Relaxed structures: ZrTi2O

In ZrTi2O, every O atom was replaced by C or N. Each began in the structure of ZrTi2O, and the atoms and the lattice relaxed within its symmetry.

ZrTi2O (Cmmm), relaxed in r2SCAN (our DFT code):
{"group": "Cmmm", "cell": {"a": 4.665, "b": 8.399, "c": 3.023}, "sites": [["O", "2b", 0, 0.5, 0], ["Ti", "4j", 0, 0.3294, 0.5], ["Zr", "2a", 0, 0, 0]]}

ZrTi2O (Cmmm), relaxed in LDA (VASP):
{"group": "Cmmm", "cell": {"a": 4.552, "b": 8.275, "c": 2.978}, "sites": [["O", "2b", 0, 0.5, 0], ["Ti", "4j", 0, 0.3287, 0.5], ["Zr", "2a", 0, 0, 0]]}

ZrTi2O (Cmmm), relaxed in OFR2 (VASP):
{"group": "Cmmm", "cell": {"a": 4.647, "b": 8.354, "c": 3.008}, "sites": [["O", "2b", 0, 0.5, 0], ["Ti", "4j", 0, 0.329, 0.5], ["Zr", "2a", 0, 0, 0]]}

ZrTi2O (Cmmm), relaxed in r2SCAN+rVV10+SOC (our DFT code):
{"group": "Cmmm", "cell": {"a": 4.652, "b": 8.379, "c": 3.015}, "sites": [["O", "2b", 0, 0.5, 0], ["Ti", "4j", 0, 0.3291, 0.5], ["Zr", "2a", 0, 0, 0]]}

ZrTi2O (Cmmm), relaxed in HSE06 (our DFT code):
{"group": "Cmmm", "cell": {"a": 4.66, "b": 8.344, "c": 3.011}, "sites": [["O", "2b", 0, 0.5, 0], ["Ti", "4j", 0, 0.3298, 0.5], ["Zr", "2a", 0, 0, 0]]}

ZrTi2C (Cmmm), relaxed in LDA (VASP):
{"group": "Cmmm", "cell": {"a": 4.621, "b": 8.55, "c": 3.041}, "sites": [["C", "2b", 0, 0.5, 0], ["Ti", "4j", 0, 0.3363, 0.5], ["Zr", "2a", 0, 0, 0]]}

ZrTi2C (Cmmm), relaxed in OFR2 (VASP):
{"group": "Cmmm", "cell": {"a": 4.696, "b": 8.691, "c": 3.077}, "sites": [["C", "2b", 0, 0.5, 0], ["Ti", "4j", 0, 0.3376, 0.5], ["Zr", "2a", 0, 0, 0]]}

ZrTi2C (Cmmm), relaxed in r2SCAN+rVV10+SOC (our DFT code):
{"group": "Cmmm", "cell": {"a": 4.697, "b": 8.731, "c": 3.084}, "sites": [["C", "2b", 0, 0.5, 0], ["Ti", "4j", 0, 0.3385, 0.5], ["Zr", "2a", 0, 0, 0]]}

ZrTi2C (Cmmm), relaxed in HSE06 (our DFT code):
{"group": "Cmmm", "cell": {"a": 4.684, "b": 8.741, "c": 3.083}, "sites": [["C", "2b", 0, 0.5, 0], ["Ti", "4j", 0, 0.3398, 0.5], ["Zr", "2a", 0, 0, 0]]}

ZrTi2N (Cmmm), relaxed in LDA (VASP):
{"group": "Cmmm", "cell": {"a": 4.564, "b": 8.345, "c": 3.015}, "sites": [["N", "2b", 0, 0.5, 0], ["Ti", "4j", 0, 0.3379, 0.5], ["Zr", "2a", 0, 0, 0]]}

ZrTi2N (Cmmm), relaxed in OFR2 (VASP):
{"group": "Cmmm", "cell": {"a": 4.649, "b": 8.441, "c": 3.043}, "sites": [["N", "2b", 0, 0.5, 0], ["Ti", "4j", 0, 0.3385, 0.5], ["Zr", "2a", 0, 0, 0]]}

ZrTi2N (Cmmm), relaxed in r2SCAN+rVV10+SOC (our DFT code):
{"group": "Cmmm", "cell": {"a": 4.654, "b": 8.469, "c": 3.05}, "sites": [["N", "2b", 0, 0.5, 0], ["Ti", "4j", 0, 0.339, 0.5], ["Zr", "2a", 0, 0, 0]]}

ZrTi2N (Cmmm), held on the lattice of ZrTi2O, relaxed in r2SCAN (our DFT code):
{"group": "Cmmm", "cell": {"a": 4.664, "b": 8.4, "c": 3.023}, "sites": [["N", "2b", 0, 0.5, 0], ["Ti", "4j", 0, 0.3378, 0.5], ["Zr", "2a", 0, 0, 0]]}

ZrTi2N (Cmmm), held on the lattice of ZrTi2O, relaxed in PBEsol (our DFT code):
{"group": "Cmmm", "cell": {"a": 4.607, "b": 8.337, "c": 3.0}, "sites": [["N", "2b", 0, 0.5, 0], ["Ti", "4j", 0, 0.3373, 0.5], ["Zr", "2a", 0, 0, 0]]}

ZrTi2N (Cmmm), held on the lattice of ZrTi2O, relaxed in LDA (VASP):
{"group": "Cmmm", "cell": {"a": 4.553, "b": 8.274, "c": 2.978}, "sites": [["N", "2b", 0, 0.5, 0], ["Ti", "4j", 0, 0.3361, 0.5], ["Zr", "2a", 0, 0, 0]]}

ZrTi2N (Cmmm), held on the lattice of ZrTi2O, relaxed in OFR2 (VASP):
{"group": "Cmmm", "cell": {"a": 4.647, "b": 8.354, "c": 3.008}, "sites": [["N", "2b", 0, 0.5, 0], ["Ti", "4j", 0, 0.3368, 0.5], ["Zr", "2a", 0, 0, 0]]}

ZrTi2N (Cmmm), held on the lattice of ZrTi2O, relaxed in r2SCAN+rVV10+SOC (our DFT code):
{"group": "Cmmm", "cell": {"a": 4.65, "b": 8.382, "c": 3.015}, "sites": [["N", "2b", 0, 0.5, 0], ["Ti", "4j", 0, 0.3374, 0.5], ["Zr", "2a", 0, 0, 0]]}

ZrTi2N (Cmmm), held on the lattice of ZrTi2O, relaxed in HSE06 (our DFT code):
{"group": "Cmmm", "cell": {"a": 4.66, "b": 8.344, "c": 3.011}, "sites": [["N", "2b", 0, 0.5, 0], ["Ti", "4j", 0, 0.3386, 0.5], ["Zr", "2a", 0, 0, 0]]}
